Computed properties of Ti2Mo4PtAl (Pm)

This crystal was built from Nb2Mo4PtAl (Pm; itself made from Mo3Al by substitution) by replacing Nb by Ti.

Method
r2SCAN: meta-GGA DFT (our DFT code), gave the structure
HSE06: hybrid DFT (our DFT code), at the r2SCAN geometry
PBEsol: plane-wave DFT (our DFT code), relaxed for itself
SevenNet-0: machine-learned potential, relaxed for itself

Computing times, on virtual CPUs of a shared AMD EPYC server
Method | k-points | One run
r2SCAN (our DFT code) | 7×7×7 | 1.7 min on 1 CPU
PBEsol (our DFT code) | 7×7×7 | 74 s on 1 CPU
r2SCAN+rVV10 (VASP) | 7×7×7 | not given
HSE06 (our DFT code) | 6×6×6 | 1.7 min on 4 CPUs
SevenNet-0 | n/a | under 1 s on 1 CPU
One run is the wall time to compute the 8-atom cell from scratch, at fixed geometry with those k-points, plus any analysis of its bands, orbitals and charges, which differs between methods.

In a related crystal, the density of states at E_F still moved on a denser k-mesh. HSE06 tends to make a metal's bands too wide and its moments too large, so a GGA is often nearer to measurement. The density of states is a broadened average over interpolated bands, and can be 20% or more from the value at the Fermi level itself.

Structure
The crystal is monoclinic (Pm). Its primitive cell in POSCAR format:
Ti2Mo4PtAl
1.0
4.9632 0 0.0106
0 4.988 0
0.0106 0 5.0016
Al Ti Mo Pt
1 2 4 1
Direct
0.5026 0.5 0.5012
0.4986 0 0.2426
0.7528 0.5 0.9865
0.0085 0.7463 0.5055
0.0085 0.2537 0.5055
0.4881 0 0.7431
0.2544 0.5 0.0081
0.9865 0 0.0076

Properties
Property | Method and value
Formation energy (eV/atom) | r2SCAN gives −0.337, PBEsol gives −0.327, SevenNet-0 gives −0.501
Volume per atom (Å³) | r2SCAN gives 15.48, PBEsol gives 15.19, SevenNet-0 gives 15.83
Bulk modulus (GPa) | PBEsol gives 221, SevenNet-0 gives 221
Density of states at E_F (states/eV per atom) | r2SCAN gives 0.99, HSE06 gives 0.75, PBEsol gives 1.07
Shear modulus (GPa) | PBEsol gives 97, SevenNet-0 gives 70
Debye temperature from elasticity (K) | PBEsol gives 429, SevenNet-0 gives 367
Highest phonon at Γ (cm⁻¹) | PBEsol gives 345, SevenNet-0 gives 290

It has no band gap in r2SCAN, and the states at the Fermi level are mainly Mo d and Ti d. It has none in HSE06 either.

Stability
At 0 K, r2SCAN finds no imaginary vibration in a supercell of 64 atoms.